Relaxed structures: KV3O8

In KV3O8, one K atom in 4 was replaced by Li or Ba. All runs used one cell of 48 atoms, in which the atoms and the lattice relaxed.

KV3O8 (P21/m), relaxed in r2SCAN:
{"group": "P2_1/m", "cell": {"a": 5.002, "b": 8.396, "c": 7.703, "beta": 98.37}, "sites": [["K", "2e", 0.0384, 0.25, 0.4398], ["O", "2e", 0.1095, 0.75, 0.9209], ["O", "2e", 0.4068, 0.25, 0.7391], ["O", "4f", 0.1228, 0.6002, 0.2318], ["O", "4f", 0.318, 0.0878, 0.9942], ["O", "4f", 0.4203, 0.5652, 0.6638], ["V", "2e", 0.0735, 0.25, 0.9269], ["V", "4f", 0.4465, 0.5542, 0.1879]]}

KV3O8 (P21/m), relaxed in PBEsol:
{"group": "P2_1/m", "cell": {"a": 5.004, "b": 8.514, "c": 7.782, "beta": 100.05}, "sites": [["K", "2e", 0.0215, 0.25, 0.4497], ["O", "2e", 0.0936, 0.75, 0.9105], ["O", "2e", 0.3985, 0.25, 0.7446], ["O", "4f", 0.1309, 0.6043, 0.224], ["O", "4f", 0.3217, 0.0887, 0.9968], ["O", "4f", 0.4067, 0.5577, 0.6635], ["V", "2e", 0.0749, 0.25, 0.9337], ["V", "4f", 0.4534, 0.5569, 0.1844]]}

KV3O8 (P21/m), relaxed in r2SCAN+D3(BJ):
{"group": "P2_1/m", "cell": {"a": 4.969, "b": 8.29, "c": 7.561, "beta": 97.28}, "sites": [["K", "2e", 0.0445, 0.25, 0.433], ["O", "2e", 0.1255, 0.75, 0.9288], ["O", "2e", 0.4101, 0.25, 0.7329], ["O", "4f", 0.1173, 0.5976, 0.2413], ["O", "4f", 0.3141, 0.0869, 0.9931], ["O", "4f", 0.4256, 0.5707, 0.6613], ["V", "2e", 0.0708, 0.25, 0.9204], ["V", "4f", 0.443, 0.5525, 0.1915]]}

KV3O8 (P21/m), relaxed in HSE06:
{"group": "P2_1/m", "cell": {"a": 5.043, "b": 8.736, "c": 7.983, "beta": 102.42}, "sites": [["K", "2e", 0.0064, 0.75, 0.534], ["O", "2e", 0.0482, 0.75, 0.8923], ["O", "2e", 0.3905, 0.25, 0.7549], ["O", "4f", 0.1396, 0.6087, 0.2027], ["O", "4f", 0.3344, 0.0921, 0.0007], ["O", "4f", 0.3987, 0.5438, 0.6669], ["V", "2e", 0.0877, 0.25, 0.9491], ["V", "4f", 0.4595, 0.5613, 0.1787]]}

Li substituting for K in KV3O8 (P21/m), 1 in 4, relaxed in r2SCAN:
48
Lattice="3.8886 0 7.4767 0 8.3513 0 -6.1865 0 7.5392" pbc="T T T"
V -0.406 2.088 0.57
O 0.413 0.841 1.739
O 0.413 3.335 1.739
Li -1.819 6.263 3.813
K -0.7 2.088 4.175
O -3.701 0.555 4.963
O 1.417 0.583 4.961
O -3.701 3.62 4.963
O 1.417 3.593 4.961
O -3.776 6.263 5.468
O 1.223 6.263 5.516
O -1.49 5.017 5.647
O -1.49 7.51 5.647
V -3.157 4.62 6.071
V 1.875 4.627 6.073
V -3.157 7.907 6.071
V 1.875 7.9 6.073
O -5.544 2.088 6.916
O -0.475 2.088 6.89
V -0.656 6.263 6.881
V -5.731 6.263 7.01
O 0.46 4.895 7.44
O 0.46 7.632 7.44
O -2.698 0.723 7.533
O -2.698 3.453 7.533
O -4.519 4.92 7.457
O -4.519 7.607 7.457
O 2.291 0.725 7.572
O 2.291 3.451 7.572
V -1.56 2.088 8.046
O -1.767 6.263 8.019
O 3.289 6.263 8.121
V -4.107 0.443 8.922
V 0.922 0.439 8.943
V -4.107 3.733 8.922
V 0.922 3.737 8.943
O -0.743 0.83 9.256
O -0.743 3.346 9.256
O -3.451 2.088 9.454
O 1.551 2.088 9.508
O -3.558 4.692 10.058
O 1.408 4.778 10.07
O 1.408 7.749 10.07
O -3.558 7.835 10.058
K -1.545 6.263 10.798
K -2.035 2.088 11.721
O -2.634 5.008 13.294
O -2.634 7.519 13.294

Li substituting for K in KV3O8 (P21/m), 1 in 4, relaxed in PBEsol:
48
Lattice="3.8301 0 7.4688 0 8.3961 0 -6.2428 0 7.6089" pbc="T T T"
V -0.409 2.099 0.547
O 0.429 0.864 1.709
O 0.429 3.334 1.709
Li -1.881 6.297 3.854
K -0.673 2.099 4.151
O -3.773 0.528 5.002
O 1.346 0.557 4.971
O 1.346 3.641 4.971
O -3.773 3.67 5.002
O -3.842 6.297 5.529
O 1.158 6.297 5.55
O -1.556 5.063 5.701
O -1.556 7.531 5.701
V -3.22 4.658 6.124
V 1.809 4.664 6.099
V -3.22 7.936 6.124
V 1.809 7.93 6.099
O -5.636 2.099 6.93
O -0.562 2.099 6.867
V -0.711 6.297 6.931
V -5.786 6.297 7.099
O 0.407 4.922 7.471
O -4.567 4.951 7.52
O -4.567 7.643 7.52
O 0.407 7.672 7.471
O -2.76 0.728 7.565
O 2.228 0.73 7.576
O -2.76 3.47 7.565
O 2.228 3.468 7.576
V -1.618 2.099 8.056
O -1.798 6.297 8.098
O 3.254 6.297 8.158
V 0.873 0.45 8.955
V -4.152 0.457 8.959
V -4.152 3.741 8.959
V 0.873 3.748 8.955
O -0.79 0.854 9.26
O -0.79 3.344 9.26
O -3.496 2.099 9.483
O 1.499 2.099 9.512
O -3.602 4.687 10.114
O 1.356 4.784 10.095
O 1.356 7.81 10.095
O -3.602 7.907 10.114
K -1.688 6.297 10.89
K -2.078 2.099 11.731
O -2.76 5.052 13.383
O -2.76 7.542 13.383

Li substituting for K in KV3O8 (P21/m), 1 in 4, relaxed in r2SCAN+D3(BJ):
48
Lattice="3.92 0 7.4069 0 8.2711 0 -6.0738 0 7.3842" pbc="T T T"
V -0.392 2.068 0.599
O 0.386 0.815 1.784
O 0.386 3.32 1.784
Li -1.701 6.203 3.728
K -0.719 2.068 4.166
O -3.608 0.586 4.851
O 1.459 0.611 4.878
O -3.608 3.549 4.851
O 1.459 3.525 4.878
O -3.688 6.203 5.334
O 1.266 6.203 5.403
O -1.4 4.952 5.5
O -1.4 7.455 5.5
V -3.067 4.564 5.944
V -3.067 7.843 5.944
V 1.923 4.573 5.973
V 1.923 7.834 5.973
V -0.598 6.203 6.742
O -5.369 2.068 6.832
O -0.348 2.068 6.85
O 0.503 4.844 7.334
O -4.442 4.864 7.315
O -4.442 7.543 7.315
O 0.503 7.563 7.334
O -2.6 0.711 7.416
O -2.6 3.425 7.416
O 2.351 0.714 7.481
O 2.351 3.422 7.481
O -1.748 6.203 7.846
V -1.476 2.068 7.969
O 3.266 6.203 7.99
V -4.02 0.427 8.796
V 0.976 0.426 8.841
V -4.02 3.709 8.796
V 0.976 3.71 8.841
O -0.689 0.803 9.186
O -0.689 3.333 9.186
O -3.361 2.068 9.34
O 1.607 2.068 9.417
O -3.468 4.687 9.909
O 1.476 4.758 9.95
O 1.476 7.648 9.95
O -3.468 7.72 9.909
K -1.386 6.203 10.585
K -1.942 2.068 11.589
O -2.474 4.944 13.024
O -2.474 7.463 13.024
V -1.713 6.203 14.234

Li substituting for K in KV3O8 (P21/m), 1 in 4, relaxed in HSE06:
48
Lattice="3.7816 0 7.5153 0 8.4865 0 -6.3833 0 7.769" pbc="T T T"
O -0.422 6.365 0.806
O 0.463 0.889 1.604
O 0.463 3.355 1.604
Li -2.018 6.365 3.927
K -0.636 2.122 4.137
O -3.863 0.479 5.125
O 1.3 0.503 5.052
O 1.3 3.74 5.052
O -3.863 3.764 5.125
O -3.945 6.365 5.661
O 1.091 6.365 5.658
O -1.673 5.131 5.876
O -1.673 7.599 5.876
V -3.324 4.728 6.246
V 1.738 4.731 6.19
V -3.324 8.002 6.246
V 1.738 7.999 6.19
O -0.774 2.122 6.885
V -0.771 6.365 7.08
V -5.887 6.365 7.323
O 0.357 4.99 7.567
O 0.357 7.739 7.567
O -2.894 0.749 7.675
O 2.122 0.754 7.651
O -2.894 3.494 7.675
O 2.122 3.49 7.651
O -4.644 5.021 7.658
O -4.644 7.708 7.658
V 3.329 2.122 8.005
V -1.749 2.122 8.104
O -1.783 6.365 8.276
V 0.791 0.471 9.044
V 0.791 3.772 9.044
V -4.27 0.478 9.076
V -4.27 3.766 9.076
O -0.856 0.879 9.285
O -0.856 3.364 9.285
O -3.612 2.122 9.58
O 1.422 2.122 9.587
O -3.752 4.679 10.244
O 1.252 4.79 10.184
O 1.252 7.94 10.184
O -3.752 8.051 10.244
K -1.942 6.365 11.132
K -2.132 2.122 11.805
O -2.98 5.124 13.701
O -2.98 7.606 13.701
O -2.146 2.122 14.502

Ba substituting for K in KV3O8 (P21/m), 1 in 4, spin-polarized, relaxed in r2SCAN:
48
Lattice="3.9095 0 7.544 0 8.3797 0 -6.0579 0 7.5311" pbc="T T T"
V -0.439 2.095 0.59
O 0.337 0.809 1.773
O 0.337 3.381 1.773
Ba -0.18 6.285 3.264
K -0.875 2.095 4.306
O 1.315 0.532 4.962
O -3.586 0.565 4.992
O -3.586 3.625 4.992
O 1.315 3.658 4.962
O -3.76 6.285 5.551
O 1.178 6.285 5.578
O -1.411 5.036 5.728
O -1.411 7.533 5.728
V -3.084 4.638 6.112
V 1.879 4.614 6.113
V -3.084 7.931 6.112
V 1.879 7.956 6.113
O -5.393 2.095 6.975
O -0.366 2.095 7.016
V -0.617 6.285 6.979
O -4.435 4.881 7.477
O 0.503 4.924 7.528
O 0.503 7.646 7.528
O -4.435 7.688 7.477
O -2.601 0.732 7.581
O 2.298 0.75 7.577
O 2.298 3.44 7.577
O -2.601 3.458 7.581
V -1.501 2.095 8.133
O -1.745 6.285 8.104
O 3.265 6.285 8.103
V -4.043 0.436 8.933
V -4.043 3.754 8.933
V 0.957 0.449 8.986
V 0.957 3.741 8.986
O -0.693 0.826 9.368
O -0.693 3.363 9.368
O -3.389 2.095 9.494
O 1.618 2.095 9.534
O 1.524 4.749 10.104
O -3.602 4.787 10.077
O -3.602 7.783 10.077
O 1.524 7.82 10.104
K -1.38 6.285 10.822
K -1.896 2.095 11.8
O -2.537 4.986 13.253
O -2.537 7.584 13.253
V -1.725 6.285 14.424

Ba substituting for K in KV3O8 (P21/m), 1 in 4, spin-polarized, relaxed in PBEsol:
48
Lattice="3.8353 0 7.5161 0 8.4175 0 -6.1062 0 7.5879" pbc="T T T"
V -0.43 2.104 0.58
O 0.348 0.823 1.753
O 0.348 3.385 1.753
Ba -0.263 6.313 3.333
K -0.885 2.104 4.284
O 1.235 0.495 4.943
O 1.235 3.714 4.943
O -3.662 0.536 5.01
O -3.662 3.673 5.01
O -3.824 6.313 5.61
O 1.114 6.313 5.583
O -1.475 5.066 5.749
O -1.475 7.56 5.749
V 1.794 4.646 6.122
V 1.794 7.98 6.122
V -3.143 4.662 6.151
V -3.143 7.964 6.151
O -5.457 2.104 6.99
O -0.48 2.104 6.972
V -0.699 6.313 6.986
O 2.216 0.753 7.541
O 2.216 3.456 7.541
O -4.505 4.934 7.529
O 0.453 4.955 7.532
O -4.505 7.692 7.529
O 0.453 7.671 7.532
O -2.702 0.733 7.597
O -2.702 3.476 7.597
V -1.563 2.104 8.145
O -1.809 6.313 8.136
O 3.256 6.313 8.157
V -4.088 0.449 8.978
V 0.907 0.453 8.961
V -4.088 3.76 8.978
V 0.907 3.755 8.961
O -0.745 0.839 9.341
O -0.745 3.37 9.341
O -3.42 2.104 9.525
O 1.567 2.104 9.491
O 1.486 4.749 10.099
O -3.638 4.788 10.126
O -3.638 7.838 10.126
O 1.486 7.877 10.099
K -1.49 6.313 10.865
K -1.934 2.104 11.795
O -2.659 5.054 13.339
O -2.659 7.572 13.339
V -1.827 6.313 14.501

Ba substituting for K in KV3O8 (P21/m), 1 in 4, spin-polarized, relaxed in r2SCAN+D3(BJ):
48
Lattice="3.9512 0 7.4831 0 8.294 0 -5.9601 0 7.3862" pbc="T T T"
V -0.429 2.073 0.621
O 0.323 0.781 1.815
O 0.323 3.366 1.815
Ba -0.15 6.22 3.186
K -0.839 2.073 4.277
O -3.505 0.595 4.885
O 1.384 0.57 4.905
O -3.505 3.552 4.885
O 1.384 3.577 4.905
O -3.675 6.22 5.412
O 1.242 6.22 5.48
O -1.326 4.967 5.591
O -1.326 7.474 5.591
V -3.001 4.579 5.988
V 1.944 4.557 6.032
V -3.001 7.862 5.988
V 1.944 7.884 6.032
O -5.246 2.073 6.898
V -0.559 6.22 6.851
O -0.248 2.073 6.973
O -4.363 4.828 7.344
O -4.363 7.613 7.344
O 0.548 4.867 7.431
O 0.548 7.574 7.431
O -2.511 0.72 7.467
O 2.369 0.736 7.514
O -2.511 3.427 7.467
O 2.369 3.411 7.514
O -1.721 6.22 7.942
O 3.249 6.22 7.971
V -1.42 2.073 8.054
V -3.957 0.423 8.808
V -3.957 3.724 8.808
V 1.004 0.435 8.902
V 1.004 3.712 8.902
O -0.649 0.8 9.296
O -0.649 3.347 9.296
O -3.304 2.073 9.384
O 1.666 2.073 9.468
O -3.507 4.769 9.933
O -3.507 7.672 9.933
O 1.561 4.737 10.004
O 1.561 7.704 10.004
K -1.246 6.22 10.633
K -1.816 2.073 11.679
O -2.375 4.914 13.009
O -2.375 7.527 13.009
V -1.595 6.22 14.189
